Relaxed structures: InGa4As2Sb3

In InGa4As2Sb3, one Ga atom in 12 (site 2 of 2) was replaced by Zn or Ge. All runs used one cell of 30 atoms, in which the atoms and the lattice relaxed.

InGa4As2Sb3 (F222), relaxed in r2SCAN:
{"group": "F222", "cell": {"a": 6.024, "b": 6.024, "c": 30.313}, "sites": [["As", "8h", 0.25, 0.25, 0.1542], ["Ga", "8g", 0, 0, 0.1989], ["Ga", "8g", 0, 0, 0.3905], ["In", "4a", 0, 0, 0], ["Sb", "4d", 0.25, 0.25, 0.75], ["Sb", "8h", 0.25, 0.25, 0.5587]]}

InGa4As2Sb3 (F222), relaxed in PBEsol:
{"group": "F222", "cell": {"a": 6.005, "b": 6.006, "c": 30.209}, "sites": [["As", "8h", 0.25, 0.25, 0.1542], ["Ga", "8g", 0, 0, 0.1988], ["Ga", "8g", 0, 0, 0.3905], ["In", "4a", 0, 0, 0], ["Sb", "4d", 0.25, 0.25, 0.75], ["Sb", "8h", 0.25, 0.25, 0.5586]]}

InGa4As2Sb3 (F222), relaxed in r2SCAN+rVV10:
{"group": "F222", "cell": {"a": 5.997, "b": 5.998, "c": 30.183}, "sites": [["As", "8h", 0.25, 0.25, 0.1542], ["Ga", "8g", 0, 0, 0.1988], ["Ga", "8g", 0, 0, 0.3904], ["In", "4a", 0, 0, 0], ["Sb", "4d", 0.25, 0.25, 0.75], ["Sb", "8h", 0.25, 0.25, 0.5587]]}

Zn substituting for Ga (site 2 of 2) in InGa4As2Sb3 (F222), 1 in 12, relaxed in r2SCAN:
30
Lattice="4.2516 4.2351 0 4.2554 -8.474 0 -2.1258 -2.1176 -15.2055" pbc="T T T"
In 2.13 -6.37 -15.201
In 2.126 -2.104 -15.201
Sb 2.124 -8.485 -13.394
Sb 2.128 -4.237 -13.422
Sb 2.132 0.011 -13.394
Ga 4.236 -4.262 -11.839
Ga 0.019 -4.212 -11.839
Ga 0 0 -11.832
As 4.245 -6.362 -10.482
As 0.01 -2.112 -10.482
As 4.253 -2.119 -10.499
Ga 2.131 -6.373 -9.152
Ga 2.125 -2.101 -9.152
Zn 2.126 2.118 -9.2
Sb 6.385 -4.276 -7.621
Sb 2.128 -4.237 -7.603
Sb 2.122 0.038 -7.621
Ga 4.275 -4.229 -6.07
Ga 0 0 -6.079
Ga 4.232 -0.01 -6.07
As 4.256 -6.354 -4.705
As 4.253 -2.119 -4.695
As 4.251 2.115 -4.705
Ga 2.124 -2.118 -3.352
Ga 6.383 -2.121 -3.352
Ga 2.126 2.118 -3.359
Sb 2.128 -4.237 -1.786
Sb 6.381 -4.243 -1.789
Sb 2.126 0.004 -1.789
In 0 0 0

Zn substituting for Ga (site 2 of 2) in InGa4As2Sb3 (F222), 1 in 12, relaxed in PBEsol:
30
Lattice="4.2367 4.2203 0 4.2412 -8.4452 0 -2.1183 -2.1102 -15.1442" pbc="T T T"
In 2.123 -6.349 -15.14
In 2.118 -2.096 -15.14
Sb 2.121 -4.223 -13.37
Sb 2.117 -8.456 -13.34
Sb 2.124 0.011 -13.34
Ga 0.02 -4.198 -11.79
Ga 4.221 -4.248 -11.79
Ga 0 0 -11.783
As 4.239 -2.112 -10.457
As 4.237 -6.341 -10.435
As 0.005 -2.104 -10.435
Zn 2.118 2.11 -9.17
Ga 2.123 -6.353 -9.114
Ga 2.118 -2.092 -9.114
Sb 6.363 -4.271 -7.596
Sb 2.121 -4.223 -7.573
Sb 2.115 0.046 -7.596
Ga 0 0 -6.055
Ga 4.262 -4.215 -6.046
Ga 4.216 -0.01 -6.046
As 4.241 -6.333 -4.687
As 4.239 -2.112 -4.676
As 4.237 2.108 -4.687
Ga 2.117 -2.111 -3.338
Ga 6.361 -2.114 -3.338
Ga 2.118 2.11 -3.347
Sb 2.121 -4.223 -1.776
Sb 6.359 -4.229 -1.779
Sb 2.119 0.004 -1.779
In 0 0 0

Ge substituting for Ga (site 2 of 2) in InGa4As2Sb3 (F222), 1 in 12, relaxed in r2SCAN:
30
Lattice="4.3064 4.2564 0 4.3062 -8.5126 0 -2.1532 -2.1282 -15.1299" pbc="T T T"
Sb 2.153 -4.256 -13.354
Sb 2.151 -8.522 -13.344
Sb 2.155 0.009 -13.344
Ga 0.006 -4.262 -11.824
Ga 4.3 -4.251 -11.824
Ga 0 0 -11.821
As 4.246 -6.383 -10.459
As 0.06 -2.129 -10.459
As 4.306 -2.128 -10.471
Ge 2.153 2.128 -9.152
Ga 2.115 -6.385 -9.137
Ga 2.191 -2.127 -9.137
Sb 2.153 -4.256 -7.568
Sb 6.451 -4.25 -7.545
Sb 2.161 -0.007 -7.545
Ga 4.285 -4.273 -6.009
Ga 0 0 -6.008
Ga 4.327 0.017 -6.009
As 4.298 -6.388 -4.653
As 4.306 -2.128 -4.671
As 4.315 2.132 -4.653
Ga 2.163 -2.127 -3.315
Ga 6.449 -2.129 -3.315
Ga 2.153 2.128 -3.319
Sb 2.153 -4.256 -1.765
Sb 6.454 -4.258 -1.767
Sb 2.159 0.002 -1.767
In 4.305 -4.264 -0.002
In 0 0 -0.014
In 4.308 0.007 -0.002

Ge substituting for Ga (site 2 of 2) in InGa4As2Sb3 (F222), 1 in 12, relaxed in PBEsol:
30
Lattice="4.2916 4.2436 0 4.2908 -8.4863 0 -2.1458 -2.1218 -15.0706" pbc="T T T"
Sb 2.145 -8.494 -13.296
Sb 2.145 -4.243 -13.3
Sb 2.146 0.008 -13.296
Ga 0.002 -4.249 -11.779
Ga 4.289 -4.238 -11.779
Ga 0 0 -11.775
As 4.24 -6.363 -10.419
As 0.051 -2.123 -10.419
As 4.291 -2.121 -10.433
Ga 2.111 -6.364 -9.104
Ga 2.18 -2.122 -9.104
Ge 2.146 2.122 -9.114
Sb 2.145 -4.243 -7.538
Sb 6.429 -4.233 -7.514
Sb 2.154 -0.009 -7.514
Ga 4.27 -4.26 -5.983
Ga 0 0 -5.982
Ga 4.313 0.017 -5.983
As 4.291 -2.121 -4.653
As 4.283 -6.369 -4.632
As 4.3 2.126 -4.632
Ga 2.156 -2.121 -3.303
Ga 6.426 -2.122 -3.303
Ga 2.146 2.122 -3.306
Sb 2.145 -4.243 -1.756
Sb 6.43 -4.244 -1.758
Sb 2.152 0.002 -1.758
In 4.289 -4.248 -0.002
In 0 0 -0.016
In 4.294 0.005 -0.002

Ge substituting for Ga (site 2 of 2) in InGa4As2Sb3 (F222), 1 in 12, relaxed in r2SCAN+rVV10:
30
Lattice="4.2905 4.236 0 4.2905 -8.4719 0 -2.1452 -2.118 -15.0512" pbc="T T T"
Sb 2.144 -8.483 -13.27
Sb 2.145 -4.236 -13.282
Sb 2.147 0.011 -13.27
Ga 0.007 -4.239 -11.76
Ga 4.284 -4.233 -11.76
Ga 0 0 -11.755
As 4.227 -6.353 -10.401
As 0.064 -2.119 -10.401
As 4.29 -2.118 -10.417
Ga 2.104 -6.356 -9.09
Ga 2.186 -2.116 -9.09
Ge 2.145 2.118 -9.112
Sb 2.145 -4.236 -7.528
Sb 6.427 -4.231 -7.506
Sb 2.154 -0.004 -7.506
Ga 4.27 -4.254 -5.979
Ga 0 0 -5.978
Ga 4.311 0.018 -5.979
As 4.282 -6.359 -4.629
As 4.29 -2.118 -4.649
As 4.299 2.123 -4.629
Ga 2.157 -2.117 -3.301
Ga 6.424 -2.119 -3.301
Ga 2.145 2.118 -3.305
Sb 2.145 -4.236 -1.757
Sb 6.429 -4.238 -1.759
Sb 2.152 0.003 -1.759
In 4.289 -4.245 -0.001
In 0 0 -0.016
In 4.292 0.009 -0.001
